Relaxed structures: LaIrSiN

In LaIrSiN, one Si atom in 8 was replaced by Al, Ga or Sb. All runs used one cell of 32 atoms, in which the atoms and the lattice relaxed.

LaIrSiN (P4/nmm), relaxed in BEEF-vdW (VASP):
{"group": "P4/nmm", "origin": 2, "cell": {"a": 4.043, "c": 8.242}, "sites": [["Ir", "2a", 0.25, 0.75, 0], ["La", "2c", 0.25, 0.25, 0.3372], ["N", "2c", 0.25, 0.25, 0.6325], ["Si", "2c", 0.25, 0.25, 0.8449]]}

LaIrSiN (P4/nmm), relaxed in r2SCAN+D3(BJ)-ATM+SOC (our DFT code):
{"group": "P4/nmm", "origin": 2, "cell": {"a": 4.001, "c": 8.212}, "sites": [["Ir", "2a", 0.25, 0.75, 0], ["La", "2c", 0.25, 0.25, 0.3383], ["N", "2c", 0.25, 0.25, 0.6338], ["Si", "2c", 0.25, 0.25, 0.8462]]}

Al substituting for Si in LaIrSiN (P4/nmm), 1 in 8, relaxed in r2SCAN (our DFT code):
{"group": "I4mm", "cell": {"a": 8.06, "c": 16.448}, "sites": [["Al", "2a", 0, 0, 0.4233], ["Ir", "8d", 0, 0.2493, 0.9995], ["Ir", "8d", 0, 0.2537, 0.5031], ["La", "2a", 0, 0, 0.1685], ["La", "2a", 0, 0, 0.6683], ["La", "4b", 0, 0.5, 0.1695], ["La", "8c", 0.2495, 0.2495, 0.33], ["N", "2a", 0, 0, 0.3114], ["N", "2a", 0, 0, 0.8162], ["N", "4b", 0, 0.5, 0.3179], ["N", "8c", 0.2498, 0.2498, 0.1827], ["Si", "2a", 0, 0, 0.9225], ["Si", "4b", 0, 0.5, 0.4243], ["Si", "8c", 0.249, 0.249, 0.0764]]}

Al substituting for Si in LaIrSiN (P4/nmm), 1 in 8, relaxed in PBEsol (our DFT code):
{"group": "I4mm", "cell": {"a": 7.994, "c": 16.402}, "sites": [["Al", "2a", 0, 0, 0.4224], ["Ir", "8d", 0, 0.2492, 0.9993], ["Ir", "8d", 0, 0.2535, 0.5033], ["La", "2a", 0, 0, 0.1685], ["La", "2a", 0, 0, 0.6686], ["La", "4b", 0, 0.5, 0.1698], ["La", "8c", 0.2494, 0.2494, 0.3297], ["N", "2a", 0, 0, 0.3104], ["N", "2a", 0, 0, 0.815], ["N", "4b", 0, 0.5, 0.3168], ["N", "8c", 0.2494, 0.2494, 0.1838], ["Si", "2a", 0, 0, 0.9215], ["Si", "4b", 0, 0.5, 0.4235], ["Si", "8c", 0.2489, 0.2489, 0.0772]]}

Al substituting for Si in LaIrSiN (P4/nmm), 1 in 8, relaxed in BEEF-vdW (VASP):
{"group": "I4mm", "cell": {"a": 8.116, "c": 16.487}, "sites": [["Al", "2a", 0, 0, 0.4224], ["Ir", "8d", 0, 0.2492, 0.9995], ["Ir", "8d", 0, 0.2536, 0.5031], ["La", "2a", 0, 0, 0.168], ["La", "2a", 0, 0, 0.6678], ["La", "4b", 0, 0.5, 0.1689], ["La", "8c", 0.2495, 0.2495, 0.3305], ["N", "2a", 0, 0, 0.3103], ["N", "2a", 0, 0, 0.8154], ["N", "4b", 0, 0.5, 0.317], ["N", "8c", 0.2499, 0.2499, 0.1836], ["Si", "2a", 0, 0, 0.9216], ["Si", "4b", 0, 0.5, 0.4234], ["Si", "8c", 0.249, 0.249, 0.0773]]}

Al substituting for Si in LaIrSiN (P4/nmm), 1 in 8, relaxed in r2SCAN+D3(BJ)-ATM+SOC (our DFT code):
{"group": "I4mm", "cell": {"a": 8.024, "c": 16.441}, "sites": [["Al", "2a", 0, 0, 0.4228], ["Ir", "8d", 0, 0.2492, 0.9995], ["Ir", "8d", 0, 0.2535, 0.503], ["La", "2a", 0, 0, 0.1685], ["La", "2a", 0, 0, 0.6684], ["La", "4b", 0, 0.5, 0.1695], ["La", "8c", 0.2494, 0.2494, 0.33], ["N", "2a", 0, 0, 0.3111], ["N", "2a", 0, 0, 0.8162], ["N", "4b", 0, 0.5, 0.3177], ["N", "8c", 0.2497, 0.2497, 0.1829], ["Si", "2a", 0, 0, 0.9223], ["Si", "4b", 0, 0.5, 0.424], ["Si", "8c", 0.2492, 0.2492, 0.0767]]}

Al substituting for Si in LaIrSiN (P4/nmm), 1 in 8, relaxed in HSE06 (our DFT code):
{"group": "I4mm", "cell": {"a": 8.031, "c": 16.385}, "sites": [["Al", "2a", 0, 0, 0.4238], ["Ir", "8d", 0, 0.2494, 0.9992], ["Ir", "8d", 0, 0.2537, 0.5034], ["La", "2a", 0, 0, 0.1681], ["La", "2a", 0, 0, 0.6678], ["La", "4b", 0, 0.5, 0.169], ["La", "8c", 0.2499, 0.2499, 0.8304], ["N", "2a", 0, 0, 0.312], ["N", "2a", 0, 0, 0.8153], ["N", "4b", 0, 0.5, 0.3177], ["N", "8c", 0.249, 0.249, 0.6828], ["Si", "2a", 0, 0, 0.9218], ["Si", "4b", 0, 0.5, 0.4242], ["Si", "8c", 0.2482, 0.2482, 0.0765]]}

Ga substituting for Si in LaIrSiN (P4/nmm), 1 in 8, relaxed in r2SCAN (our DFT code):
{"group": "I4mm", "cell": {"a": 8.057, "c": 16.478}, "sites": [["Ga", "2a", 0, 0, 0.4217], ["Ir", "8d", 0, 0.2494, 0.9999], ["Ir", "8d", 0, 0.2541, 0.5033], ["La", "2a", 0, 0, 0.1673], ["La", "2a", 0, 0, 0.6691], ["La", "4b", 0, 0.5, 0.1694], ["La", "8c", 0.2485, 0.2485, 0.3298], ["N", "2a", 0, 0, 0.3066], ["N", "2a", 0, 0, 0.8176], ["N", "4b", 0, 0.5, 0.3182], ["N", "8c", 0.2494, 0.2494, 0.1828], ["Si", "2a", 0, 0, 0.9236], ["Si", "4b", 0, 0.5, 0.4245], ["Si", "8c", 0.25, 0.25, 0.5766]]}

Ga substituting for Si in LaIrSiN (P4/nmm), 1 in 8, relaxed in PBEsol (our DFT code):
{"group": "I4mm", "cell": {"a": 7.99, "c": 16.435}, "sites": [["Ga", "2a", 0, 0, 0.4205], ["Ir", "8d", 0, 0.2494, 0.9998], ["Ir", "8d", 0, 0.2536, 0.5035], ["La", "2a", 0, 0, 0.1673], ["La", "2a", 0, 0, 0.6694], ["La", "4b", 0, 0.5, 0.1698], ["La", "8c", 0.2488, 0.2488, 0.3295], ["N", "2a", 0, 0, 0.3059], ["N", "2a", 0, 0, 0.8162], ["N", "4b", 0, 0.5, 0.3171], ["N", "8c", 0.2494, 0.2494, 0.1839], ["Si", "2a", 0, 0, 0.9225], ["Si", "4b", 0, 0.5, 0.4237], ["Si", "8c", 0.2497, 0.2497, 0.0775]]}

Ga substituting for Si in LaIrSiN (P4/nmm), 1 in 8, relaxed in BEEF-vdW (VASP):
{"group": "I4mm", "cell": {"a": 8.115, "c": 16.527}, "sites": [["Ga", "2a", 0, 0, 0.4208], ["Ir", "8d", 0, 0.2494, 0.9999], ["Ir", "8d", 0, 0.2544, 0.5036], ["La", "2a", 0, 0, 0.1665], ["La", "2a", 0, 0, 0.6685], ["La", "4b", 0, 0.5, 0.1689], ["La", "8c", 0.2488, 0.2488, 0.3302], ["N", "2a", 0, 0, 0.3051], ["N", "2a", 0, 0, 0.8166], ["N", "4b", 0, 0.5, 0.3174], ["N", "8c", 0.2499, 0.2499, 0.1836], ["Si", "2a", 0, 0, 0.9226], ["Si", "4b", 0, 0.5, 0.4236], ["Si", "8c", 0.2499, 0.2499, 0.0776]]}

Ga substituting for Si in LaIrSiN (P4/nmm), 1 in 8, relaxed in r2SCAN+D3(BJ)-ATM+SOC (our DFT code):
{"group": "I4mm", "cell": {"a": 8.022, "c": 16.473}, "sites": [["Ga", "2a", 0, 0, 0.4211], ["Ir", "8d", 0, 0.2494, 0.9999], ["Ir", "8d", 0, 0.2538, 0.5033], ["La", "2a", 0, 0, 0.1673], ["La", "2a", 0, 0, 0.6691], ["La", "4b", 0, 0.5, 0.1694], ["La", "8c", 0.2486, 0.2486, 0.3298], ["N", "2a", 0, 0, 0.3064], ["N", "2a", 0, 0, 0.8173], ["N", "4b", 0, 0.5, 0.318], ["N", "8c", 0.2495, 0.2495, 0.183], ["Si", "2a", 0, 0, 0.9232], ["Si", "4b", 0, 0.5, 0.4242], ["Si", "8c", 0.25, 0.25, 0.577]]}

Ga substituting for Si in LaIrSiN (P4/nmm), 1 in 8, relaxed in HSE06 (our DFT code):
{"group": "I4mm", "cell": {"a": 8.031, "c": 16.42}, "sites": [["Ga", "2a", 0, 0, 0.4213], ["Ir", "8d", 0, 0.2494, 0], ["Ir", "8d", 0, 0.2542, 0.5034], ["La", "2a", 0, 0, 0.1668], ["La", "2a", 0, 0, 0.6684], ["La", "4b", 0, 0.5, 0.1689], ["La", "8c", 0.2484, 0.2484, 0.3302], ["N", "2a", 0, 0, 0.3062], ["N", "2a", 0, 0, 0.8177], ["N", "4b", 0, 0.5, 0.3182], ["N", "8c", 0.2491, 0.2491, 0.1829], ["Si", "2a", 0, 0, 0.9237], ["Si", "4b", 0, 0.5, 0.4245], ["Si", "8c", 0.2498, 0.2498, 0.5767]]}

Sb substituting for Si in LaIrSiN (P4/nmm), 1 in 8, relaxed in r2SCAN (our DFT code):
{"group": "I4mm", "cell": {"a": 8.076, "c": 16.655}, "sites": [["Ir", "8d", 0, 0.2494, 0.0002], ["Ir", "8d", 0, 0.2589, 0.5057], ["La", "2a", 0, 0, 0.1646], ["La", "2a", 0, 0, 0.6673], ["La", "4b", 0, 0.5, 0.1698], ["La", "8c", 0.2461, 0.2461, 0.8276], ["N", "2a", 0, 0, 0.3008], ["N", "2a", 0, 0, 0.8185], ["N", "4b", 0, 0.5, 0.3182], ["N", "8c", 0.2486, 0.2486, 0.1833], ["Sb", "2a", 0, 0, 0.4211], ["Si", "2a", 0, 0, 0.9246], ["Si", "4b", 0, 0.5, 0.4236], ["Si", "8c", 0.2493, 0.2493, 0.0782]]}

Sb substituting for Si in LaIrSiN (P4/nmm), 1 in 8, relaxed in PBEsol (our DFT code):
{"group": "I4mm", "cell": {"a": 8.009, "c": 16.609}, "sites": [["Ir", "8d", 0, 0.2495, 0.0003], ["Ir", "8d", 0, 0.2586, 0.5058], ["La", "2a", 0, 0, 0.1642], ["La", "2a", 0, 0, 0.6678], ["La", "4b", 0, 0.5, 0.1702], ["La", "8c", 0.2459, 0.2459, 0.8275], ["N", "2a", 0, 0, 0.2996], ["N", "2a", 0, 0, 0.8174], ["N", "4b", 0, 0.5, 0.317], ["N", "8c", 0.2484, 0.2484, 0.1843], ["Sb", "2a", 0, 0, 0.4199], ["Si", "2a", 0, 0, 0.9238], ["Si", "4b", 0, 0.5, 0.4228], ["Si", "8c", 0.2491, 0.2491, 0.079]]}

Sb substituting for Si in LaIrSiN (P4/nmm), 1 in 8, relaxed in BEEF-vdW (VASP):
{"group": "I4mm", "cell": {"a": 8.131, "c": 16.702}, "sites": [["Ir", "8d", 0, 0.2494, 0.0002], ["Ir", "8d", 0, 0.2591, 0.5058], ["La", "2a", 0, 0, 0.1635], ["La", "2a", 0, 0, 0.6668], ["La", "4b", 0, 0.5, 0.1694], ["La", "8c", 0.2461, 0.2461, 0.8282], ["N", "2a", 0, 0, 0.2991], ["N", "2a", 0, 0, 0.8177], ["N", "4b", 0, 0.5, 0.3173], ["N", "8c", 0.249, 0.249, 0.1842], ["Sb", "2a", 0, 0, 0.4203], ["Si", "2a", 0, 0, 0.9237], ["Si", "4b", 0, 0.5, 0.4227], ["Si", "8c", 0.2493, 0.2493, 0.0792]]}

Sb substituting for Si in LaIrSiN (P4/nmm), 1 in 8, relaxed in r2SCAN+D3(BJ)-ATM+SOC (our DFT code):
{"group": "I4mm", "cell": {"a": 8.044, "c": 16.634}, "sites": [["Ir", "8d", 0, 0.2494, 0.0002], ["Ir", "8d", 0, 0.2589, 0.5057], ["La", "2a", 0, 0, 0.1645], ["La", "2a", 0, 0, 0.6673], ["La", "4b", 0, 0.5, 0.1699], ["La", "8c", 0.2461, 0.2461, 0.8276], ["N", "2a", 0, 0, 0.3007], ["N", "2a", 0, 0, 0.8182], ["N", "4b", 0, 0.5, 0.318], ["N", "8c", 0.2485, 0.2485, 0.1835], ["Sb", "2a", 0, 0, 0.4209], ["Si", "2a", 0, 0, 0.9243], ["Si", "4b", 0, 0.5, 0.4233], ["Si", "8c", 0.2492, 0.2492, 0.0785]]}

Sb substituting for Si in LaIrSiN (P4/nmm), 1 in 8, relaxed in HSE06 (our DFT code):
{"group": "I4mm", "cell": {"a": 8.045, "c": 16.592}, "sites": [["Ir", "8d", 0, 0.2495, 0.0003], ["Ir", "8d", 0, 0.2587, 0.5054], ["La", "2a", 0, 0, 0.1643], ["La", "2a", 0, 0, 0.6666], ["La", "4b", 0, 0.5, 0.1693], ["La", "8c", 0.2461, 0.2461, 0.8281], ["N", "2a", 0, 0, 0.3012], ["N", "2a", 0, 0, 0.8185], ["N", "4b", 0, 0.5, 0.3178], ["N", "8c", 0.2485, 0.2485, 0.1835], ["Sb", "2a", 0, 0, 0.421], ["Si", "2a", 0, 0, 0.9247], ["Si", "4b", 0, 0.5, 0.4234], ["Si", "8c", 0.2495, 0.2495, 0.0784]]}
